Relaxed structures: Ti2Nb3CN4

One point defect at a time was put into Ti2Nb3CN4: N-on-C antisite; N vacancy (next to 3 Nb and 3 Ti); Ti vacancy. The perfect cell has 40 atoms. Its lattice was held, and the atoms relaxed.

A neutral N-on-C antisite in Ti2Nb3CN4 (P-6m2), 40-atom cell, relaxed in r2SCAN:
{"group": "P-6m2", "cell": {"a": 5.915, "c": 13.997}, "sites": [["C", "3k", 0.3328, 0.1664, 0.5], ["N", "1d", "1/3", "2/3", 0.5], ["N", "2h", "1/3", "2/3", 0.1022], ["N", "2h", "1/3", "2/3", 0.3055], ["N", "6n", 0.3333, 0.1666, 0.1021], ["N", "6n", 0.3349, 0.1675, 0.3042], ["Nb", "1a", 0, 0, 0], ["Nb", "2g", 0, 0, 0.2057], ["Nb", "3j", 0.0001, 0.5, 0], ["Nb", "6n", 0.5001, 0.0002, 0.2057], ["Ti", "2g", 0, 0, 0.4053], ["Ti", "6n", 0.0001, 0.5001, 0.4054]]}

A neutral N-on-C antisite in Ti2Nb3CN4 (P-6m2), 40-atom cell, relaxed in PBEsol:
{"group": "P-6m2", "cell": {"a": 5.874, "c": 13.922}, "sites": [["C", "3k", 0.3331, 0.1665, 0.5], ["N", "1d", "1/3", "2/3", 0.5], ["N", "2h", "1/3", "2/3", 0.102], ["N", "2h", "1/3", "2/3", 0.3045], ["N", "6n", 0.3333, 0.1666, 0.1019], ["N", "6n", 0.3347, 0.1674, 0.3036], ["Nb", "1a", 0, 0, 0], ["Nb", "2g", 0, 0, 0.2055], ["Nb", "3j", 0.0001, 0.5, 0], ["Nb", "6n", 0.5001, 0.0002, 0.2055], ["Ti", "2g", 0, 0, 0.4048], ["Ti", "6n", 0.0006, 0.5003, 0.405]]}

A neutral N vacancy (next to 3 Nb and 3 Ti) in Ti2Nb3CN4 (P-6m2), 40-atom cell, relaxed in r2SCAN:
{"group": "P3m1", "cell": {"a": 5.915, "c": 13.997}, "sites": [["C", "1b", "1/3", "2/3", 0.4909], ["C", "3d", 0.3324, 0.1662, 0.5008], ["N", "1b", "1/3", "2/3", 0.1025], ["N", "1b", "1/3", "2/3", 0.6952], ["N", "1b", "1/3", "2/3", 0.8979], ["N", "3d", 0.3337, 0.1668, 0.8982], ["N", "3d", 0.3338, 0.1669, 0.3034], ["N", "3d", 0.3338, 0.1669, 0.102], ["N", "3d", 0.3342, 0.1671, 0.6964], ["Nb", "1a", 0, 0, 0.2056], ["Nb", "1a", 0, 0, 0.7945], ["Nb", "1a", 0, 0, 0.9994], ["Nb", "3d", 0.0007, 0.5004, 0.9999], ["Nb", "3d", 0.5, 0.0001, 0.7944], ["Nb", "3d", 0.5017, 0.0034, 0.2044], ["Ti", "1a", 0, 0, 0.4046], ["Ti", "1a", 0, 0, 0.5951], ["Ti", "3d", 0.0006, 0.5003, 0.5957], ["Ti", "3d", 0.507, 0.0141, 0.4085]]}

A neutral N vacancy (next to 3 Nb and 3 Ti) in Ti2Nb3CN4 (P-6m2), 40-atom cell, relaxed in PBEsol:
{"group": "P3m1", "cell": {"a": 5.874, "c": 13.922}, "sites": [["C", "1b", "1/3", "2/3", 0.4925], ["C", "3d", 0.3328, 0.1664, 0.5005], ["N", "1b", "1/3", "2/3", 0.1028], ["N", "1b", "1/3", "2/3", 0.6961], ["N", "1b", "1/3", "2/3", 0.8981], ["N", "3d", 0.3337, 0.1669, 0.8983], ["N", "3d", 0.3339, 0.1669, 0.6969], ["N", "3d", 0.3339, 0.167, 0.3028], ["N", "3d", 0.3342, 0.1671, 0.1018], ["Nb", "1a", 0, 0, 0.2052], ["Nb", "1a", 0, 0, 0.7947], ["Nb", "1a", 0, 0, 0.9994], ["Nb", "3d", 0, 0.5, 0.7946], ["Nb", "3d", 0.0007, 0.5004, 0.9999], ["Nb", "3d", 0.5016, 0.0032, 0.2043], ["Ti", "1a", 0, 0, 0.4037], ["Ti", "1a", 0, 0, 0.5954], ["Ti", "3d", 0.0004, 0.5002, 0.596], ["Ti", "3d", 0.5061, 0.0122, 0.4078]]}

A neutral Ti vacancy in Ti2Nb3CN4 (P-6m2), 40-atom cell, relaxed in r2SCAN:
{"group": "P3m1", "cell": {"a": 5.915, "c": 13.997}, "sites": [["C", "1b", "1/3", "2/3", 0.502], ["C", "3d", 0.3634, 0.1817, 0.5031], ["N", "1b", "1/3", "2/3", 0.1007], ["N", "1b", "1/3", "2/3", 0.3032], ["N", "1b", "1/3", "2/3", 0.6993], ["N", "1b", "1/3", "2/3", 0.8993], ["N", "3d", 0.3311, 0.1655, 0.8985], ["N", "3d", 0.3316, 0.1658, 0.1035], ["N", "3d", 0.3394, 0.1697, 0.6972], ["N", "3d", 0.3556, 0.1778, 0.3016], ["Nb", "1a", 0, 0, 0.0018], ["Nb", "1a", 0, 0, 0.215], ["Nb", "1a", 0, 0, 0.7915], ["Nb", "3d", 0.0002, 0.5001, 0.0008], ["Nb", "3d", 0.5001, 0.0002, 0.2058], ["Nb", "3d", 0.5001, 0.0003, 0.7955], ["Ti", "1a", 0, 0, 0.5636], ["Ti", "3d", 0.5017, 0.0034, 0.597], ["Ti", "3d", 0.5032, 0.0065, 0.4033]]}

A neutral Ti vacancy in Ti2Nb3CN4 (P-6m2), 40-atom cell, relaxed in PBEsol:
{"group": "P3m1", "cell": {"a": 5.874, "c": 13.922}, "sites": [["C", "1b", "1/3", "2/3", 0.5016], ["C", "3d", 0.3657, 0.1829, 0.5027], ["N", "1b", "1/3", "2/3", 0.1004], ["N", "1b", "1/3", "2/3", 0.3025], ["N", "1b", "1/3", "2/3", 0.6997], ["N", "1b", "1/3", "2/3", 0.8995], ["N", "3d", 0.331, 0.1655, 0.8986], ["N", "3d", 0.3311, 0.1656, 0.1033], ["N", "3d", 0.3387, 0.1694, 0.6976], ["N", "3d", 0.3552, 0.1776, 0.3012], ["Nb", "1a", 0, 0, 0.0018], ["Nb", "1a", 0, 0, 0.2146], ["Nb", "1a", 0, 0, 0.7918], ["Nb", "3d", 0.0001, 0.5001, 0.0008], ["Nb", "3d", 0.5001, 0.0002, 0.2056], ["Nb", "3d", 0.5002, 0.0003, 0.7956], ["Ti", "1a", 0, 0, 0.5647], ["Ti", "3d", 0.5009, 0.0018, 0.5974], ["Ti", "3d", 0.5028, 0.0057, 0.4034]]}
